Relaxed structures: In6N5As

One point defect at a time was put into In6N5As: In vacancy (site 3 of 3); As-on-In antisite (site 3 of 3). The perfect cell has 36 atoms. Its lattice was held, and the atoms relaxed.

A neutral In vacancy (site 3 of 3) in In6N5As (P31m), 36-atom cell, relaxed in r2SCAN:
{"group": "R3m", "cell": {"a": 10.996, "c": 17.791}, "sites": [["As", "3a", 0, 0, 0.2995], ["As", "3a", 0, 0, 0.6192], ["As", "3a", 0, 0, 0.836], ["In", "3a", 0, 0, 0.1539], ["In", "3a", 0, 0, 0.4742], ["In", "9b", 0.0754, 0.5377, 0.0059], ["In", "9b", 0.0885, 0.5442, 0.3435], ["In", "9b", 0.1102, 0.5551, 0.6751], ["In", "18c", 0.0049, 0.3348, 0.5075], ["N", "9b", 0.0987, 0.5494, 0.1275], ["N", "9b", 0.1013, 0.2027, 0.8001], ["N", "9b", 0.1024, 0.5512, 0.7992], ["N", "18c", 0.0094, 0.3417, 0.6311]]}

A neutral In vacancy (site 3 of 3) in In6N5As (P31m), 36-atom cell, relaxed in PBEsol:
{"group": "R3m", "cell": {"a": 10.961, "c": 17.749}, "sites": [["As", "3a", 0, 0, 0.2994], ["As", "3a", 0, 0, 0.619], ["As", "3a", 0, 0, 0.8368], ["In", "3a", 0, 0, 0.1538], ["In", "3a", 0, 0, 0.4737], ["In", "9b", 0.0751, 0.5375, 0.006], ["In", "9b", 0.0885, 0.5443, 0.3439], ["In", "9b", 0.1094, 0.5547, 0.6749], ["In", "18c", 0.0046, 0.3348, 0.5075], ["N", "9b", 0.0989, 0.5495, 0.1276], ["N", "9b", 0.1019, 0.2038, 0.8006], ["N", "9b", 0.1027, 0.5513, 0.7989], ["N", "18c", 0.0093, 0.3415, 0.6309]]}

A neutral As-on-In antisite (site 3 of 3) in In6N5As (P31m), 36-atom cell, relaxed in r2SCAN:
{"group": "R3m", "cell": {"a": 10.996, "c": 17.791}, "sites": [["As", "3a", 0, 0, 0.2932], ["As", "3a", 0, 0, 0.6246], ["As", "3a", 0, 0, 0.8076], ["As", "3a", 0, 0, 0.9465], ["In", "3a", 0, 0, 0.1475], ["In", "3a", 0, 0, 0.479], ["In", "9b", 0.078, 0.539, 0.0058], ["In", "9b", 0.0808, 0.5404, 0.6697], ["In", "9b", 0.0809, 0.5404, 0.3407], ["In", "18c", 0.0016, 0.3338, 0.1709], ["N", "9b", 0.0988, 0.5494, 0.4633], ["N", "9b", 0.1011, 0.5505, 0.1272], ["N", "9b", 0.1029, 0.5515, 0.7917], ["N", "18c", 0.0004, 0.3325, 0.6269]]}

A neutral As-on-In antisite (site 3 of 3) in In6N5As (P31m), 36-atom cell, relaxed in PBEsol:
{"group": "R3m", "cell": {"a": 10.961, "c": 17.749}, "sites": [["As", "3a", 0, 0, 0.293], ["As", "3a", 0, 0, 0.6249], ["As", "3a", 0, 0, 0.806], ["As", "3a", 0, 0, 0.946], ["In", "3a", 0, 0, 0.1472], ["In", "3a", 0, 0, 0.4788], ["In", "9b", 0.0779, 0.539, 0.0059], ["In", "9b", 0.0802, 0.5401, 0.3408], ["In", "9b", 0.0812, 0.5406, 0.6699], ["In", "18c", 0.0013, 0.3337, 0.171], ["N", "9b", 0.1007, 0.5504, 0.4633], ["N", "9b", 0.1011, 0.5505, 0.1274], ["N", "9b", 0.1028, 0.5514, 0.7919], ["N", "18c", 0.0004, 0.3326, 0.6268]]}
